Relaxed structures: CoZrF6

In CoZrF6, every Co atom was replaced by Ni or Zn. Each began in the structure of CoZrF6, and the atoms and the lattice relaxed within its symmetry.

CoZrF6 (R-3), spin-polarized, relaxed in PBEsol (doubtful):
{"group": "R-3", "cell": {"a": 5.692, "c": 13.811}, "sites": [["Co", "3a", 0, 0, 0], ["F", "18f", 0.0016, 0.4791, 0.2506], ["Zr", "3b", 0, 0, 0.5]]}

CoZrF6 (R-3), spin-polarized, relaxed in HSE06:
{"group": "R-3", "cell": {"a": 5.744, "c": 13.892}, "sites": [["Co", "3a", 0, 0, 0], ["F", "18f", 0.0041, 0.4873, 0.25], ["Zr", "3b", 0, 0, 0.5]]}

CoZrF6 (R-3), spin-polarized, relaxed in HISS:
{"group": "R-3", "cell": {"a": 5.733, "c": 13.875}, "sites": [["Co", "3a", 0, 0, 0], ["F", "18f", 0.0039, 0.4862, 0.25], ["Zr", "3b", 0, 0, 0.5]]}

NiZrF6 (R-3), spin-polarized, relaxed in PBEsol (doubtful):
{"group": "R-3", "cell": {"a": 5.621, "c": 13.804}, "sites": [["F", "18f", 0.0022, 0.5232, 0.7495], ["Ni", "3a", 0, 0, 0], ["Zr", "3b", 0, 0, 0.5]]}

NiZrF6 (R-3), spin-polarized, relaxed in HSE06:
{"group": "R-3", "cell": {"a": 5.665, "c": 13.89}, "sites": [["F", "18f", 0.0001, 0.5156, 0.75], ["Ni", "3a", 0, 0, 0], ["Zr", "3b", 0, 0, 0.5]]}

NiZrF6 (R-3), spin-polarized, relaxed in HISS:
{"group": "R-3", "cell": {"a": 5.651, "c": 13.862}, "sites": [["F", "18f", 0.0004, 0.518, 0.7499], ["Ni", "3a", 0, 0, 0], ["Zr", "3b", 0, 0, 0.5]]}

ZnZrF6 (R-3), relaxed in HISS:
{"group": "R-3", "cell": {"a": 5.685, "c": 13.949}, "sites": [["F", "18f", 0.0016, 0.5207, 0.2496], ["Zn", "3a", 0, 0, 0], ["Zr", "3b", 0, 0, 0.5]]}
